Crystal record: Li2Pd7Pt5Cd2 (I-42m)

Li2Pd7Pt5Cd2 was built from LiPt6Zn (P4/mmm; itself made from Pt3Zn by substitution) by replacing Zn by Cd, then replacing 58.3% of the Pt by Pd in an ordered pattern.

The geometry is from PBEsol (420 eV cutoff) under symmetry constraints. Values from the machine-learned potential PET-OMat-S and r2SCAN follow a separate relaxation.

Computing times, on virtual CPUs of a shared Intel Xeon (Granite Rapids) server
Method | k-points | One run
PBEsol | 6×6×6 | 6.8 min on 1 CPU
r2SCAN | 6×6×6 | 3.2 min on 1 CPU
PET-OMat-S | n/a | under 1 s on 1 CPU
One run is the wall time to compute the 16-atom cell from scratch, at fixed geometry with those k-points, plus any analysis of its bands, orbitals and charges, which differs between methods.

The density of states is a broadened average over interpolated bands, and can be 20% or more from the value at the Fermi level itself.

Formation energy (eV/atom): PBEsol gives −0.259, PET-OMat-S gives −0.281, r2SCAN gives −0.304
Volume per atom (Å³): PBEsol gives 14.75, PET-OMat-S gives 15.50, r2SCAN gives 15.09
Bulk modulus (GPa): PET-OMat-S gives 148
Density of states within 0.4 eV of E_F (states/eV per atom): PBEsol gives 0.79, r2SCAN gives 0.75

It has no band gap in PBEsol, and the states at the Fermi level are mainly Pd d and Pt d.

At 0 K, PET-OMat-S finds no imaginary vibration in a supercell of 64 atoms. Its PBEsol energy of mixing from LiPt6Cd and LiPd6Cd in the P4/mmm structure is −12 meV/atom.

{"space_group": "I-42m (No. 121)", "abc_angstrom": [5.502, 5.502, 15.595], "angles": [90, 90, 90], "sites": [["Li", "4c", 0, 0.5, 0], ["Cd", "4d", 0, 0.5, 0.25], ["Pt", "8i", 0.2494, 0.2494, 0.3812], ["Pd", "8i", 0.2496, 0.2496, 0.1197], ["Pd", "4e", 0, 0, 0.2489], ["Pd", "2a", 0, 0, 0], ["Pt", "2b", 0, 0, 0.5]]}